Computed properties of GdMnRuSi2 (I-4m2)

This crystal was modelled from YMnRuGe2 (I-4m2) by replacing Y by Gd, then replacing Ge by Si.

Method
Structure relaxed by PBEsol in the program VASP. Relaxed separately: the machine-learned potential PET-OMat-S.

Computing times, on virtual CPUs of a shared Intel Xeon server
Method | k-points | One run
PBEsol (VASP) | 10×10×10 | not given
PET-OMat-S | n/a | under 1 s on 1 CPU
PBEsol+DMFT (w2dynamics) | 10×10×10 | 15 min on 8 CPUs
One run is the wall time to compute the 5-atom cell from scratch, at fixed geometry with those k-points, plus any analysis of its bands, orbitals and charges, which differs between methods. DMFT's k-points and times are for primitive cells, which can have fewer atoms, and one run covers its bands and all the iterations of its loop.

The formation energy's elemental references include antiferromagnetic fcc Mn. PBEsol: Without U the 4f levels lie too near the Fermi level. The density of states is a broadened average over interpolated bands, and can be 20% or more from the value at the Fermi level itself. Bulk GdMnRuSi2 was computed with one antiparallel order, which can lower its symmetry. At its relaxed geometry under PBEsol, the parallel order ends about 20 meV per magnetic atom higher, and no other order was tried.

Structure
The crystal is tetragonal (I-4m2). Its primitive cell in POSCAR format:
GdMnRuSi2
1.0
0 -3.9634 0
-3.9634 0 0
1.9817 -1.9817 -5.0861
Mn Si Gd Ru
1 2 1 1
Direct
0.25 0.25 0.5
0.3789 0.6211 0.2422
0.6211 0.3789 0.7578
0 0 0
0.75 0.75 0.5

Properties
Property | PBEsol | PET-OMat-S
Formation energy (eV/atom) | −0.789 | −0.747
Spin moment per atom (μB) | 0.88 | n/a
Volume per atom (Å³) | 15.98 | 16.48
Bulk modulus (GPa) | n/a | 143
Density of states at E_F (states/eV per atom) | 0.41 | n/a

It has no band gap in PBEsol, and the states at the Fermi level are mainly Mn d and Ru d. Dynamical mean-field theory (PBEsol+DMFT in w2dynamics; U = 6 eV and J = 0.76 eV on Mn d; U = 4.7 eV and J = 0.62 eV on Ru d; no 4f states) describes the paramagnet at 600 K. Such results depend on U and J. The paramagnet is a bad metal, in which d electrons of Mn scatter too strongly to form quasiparticles, so it has no mass enhancement. It has unscreened d moments of up to 2.5 μB.

Stability
At 0 K, PET-OMat-S finds no imaginary vibration in a supercell of 40 atoms.